Trigonal Ni2Sn3 from first principles

Ni2Sn3 was modelled from Ni2In3 (P-3m1) by replacing In by Sn.

VASP relaxed the cell in r2SCAN, with PBE PAW potentials (Ni, Sn_d), a 500 eV cutoff, Gaussian smearing of 0.1 eV. That geometry also served for the hybrid HSE06 (VASP) and RPA@r2SCAN (VASP). A copy was also relaxed with PBEsol (VASP).

Computing times, on virtual CPUs of a shared AMD EPYC server
Method | k-points | One run
r2SCAN (VASP) | 11×11×8 | not given
r2SCAN (GPAW) | 11×11×8 | 4 min on 8 CPUs
PBEsol (VASP) | 11×11×8 | not given
MS1 (VASP) | 11×11×8 | not given
SCAN (VASP) | 11×11×8 | not given
HSE06 (VASP) | 10×10×6 | not given
RPA@r2SCAN (VASP) | n/a | not given
PBEsol+DMFT (w2dynamics) | 12×12×8 | not given
One run is the wall time to compute the 5-atom cell from scratch, at fixed geometry with those k-points, plus any analysis of its bands, orbitals and charges, which differs between methods. HSE06 (VASP) takes its exact exchange from every second k-point along each axis. The RPA's time for a cell covers about twenty starts of its program, on the primitive cell and several k-meshes, which count as one run. DMFT's k-points and times are for primitive cells, which can have fewer atoms, and one run covers its bands and all the iterations of its loop.

A machine-learned potential finds that this structure, once disturbed, distorts and gains at least 73 meV per atom. The properties listed below are for a state with no moment on Ni. The RPA's numerical error is about 5 meV per atom in a crystal with a clear gap and 15 in one without, or at times three times that, so it doesn't resolve smaller differences. Its formation energies count from magnetic elements whose own energies can be 0.1 to 0.2 eV per atom off. HSE06 tends to make a metal's bands too wide and its moments too large, so a GGA is often nearer to measurement. The density of states is a broadened average over interpolated bands, and can be 20% or more from the value at the Fermi level itself.

Method | Formation energy (eV/atom) | Volume per atom (Å³) | Density of states at E_F (states/eV per atom)
r2SCAN | 0.002 | 18.92 | 0.51
HSE06 | n/a | n/a | 0.38
PBEsol | −0.120 | 18.54 | 0.52
RPA@r2SCAN | −0.071 | n/a | n/a

It has no band gap in r2SCAN. It has none in HSE06 either. Dynamical mean-field theory (PBEsol+DMFT in w2dynamics; U = 8.5 eV and J = 0.93 eV on Ni d) describes the paramagnet at 600 K. Such results depend on U and J. The paramagnet is a Fermi liquid. It has a mass enhancement of 1.2 and no large unscreened d moment.

At 0 K, the machine-learned potential MACE-MPA-0 finds it unstable, with imaginary vibration in a supercell of 40 atoms (down to 46i cm⁻¹).

{"space_group": "P-3m1 (No. 164)", "abc_angstrom": [4.266, 4.266, 6.003], "angles": [90, 90, 120], "sites": [["Ni", "2d", 0.3333, 0.6667, 0.1969], ["Sn", "1a", 0, 0, 0], ["Sn", "2d", 0.6667, 0.3333, 0.3441]]}